Relaxed structures: ZrNbN2

Biaxial strain was applied to ZrNbN2 in the (0001) plane. Positive strain is tensile. The atoms and the rest of the lattice relaxed, so that the only stress is the imposed one.

ZrNbN2 (P-6m2), -3% biaxial strain in the (0001) plane, relaxed in PBE:
{"group": "P-6m2", "cell": {"a": 2.978, "c": 5.656}, "sites": [["N", "2i", "2/3", "1/3", 0.2612], ["Nb", "1d", "1/3", "2/3", 0.5], ["Zr", "1a", 0, 0, 0]]}

ZrNbN2 (P-6m2), -1.5% biaxial strain in the (0001) plane, relaxed in PBE:
{"group": "P-6m2", "cell": {"a": 3.024, "c": 5.613}, "sites": [["N", "2i", "2/3", "1/3", 0.2609], ["Nb", "1d", "1/3", "2/3", 0.5], ["Zr", "1a", 0, 0, 0]]}

ZrNbN2 (P-6m2), +1.5% biaxial strain in the (0001) plane, relaxed in PBE:
{"group": "P-6m2", "cell": {"a": 3.116, "c": 5.528}, "sites": [["N", "2i", "2/3", "1/3", 0.2601], ["Nb", "1d", "1/3", "2/3", 0.5], ["Zr", "1a", 0, 0, 0]]}

ZrNbN2 (P-6m2), +3% biaxial strain in the (0001) plane, relaxed in PBE:
{"group": "P-6m2", "cell": {"a": 3.162, "c": 5.482}, "sites": [["N", "2i", "2/3", "1/3", 0.2597], ["Nb", "1d", "1/3", "2/3", 0.5], ["Zr", "1a", 0, 0, 0]]}

ZrNbN2 (P-6m2), +3% biaxial strain in the (0001) plane, other dimensions held, relaxed in PBE:
{"group": "P-6m2", "cell": {"a": 3.162, "c": 5.571}, "sites": [["N", "2i", "2/3", "1/3", 0.2602], ["Nb", "1d", "1/3", "2/3", 0.5], ["Zr", "1a", 0, 0, 0]]}
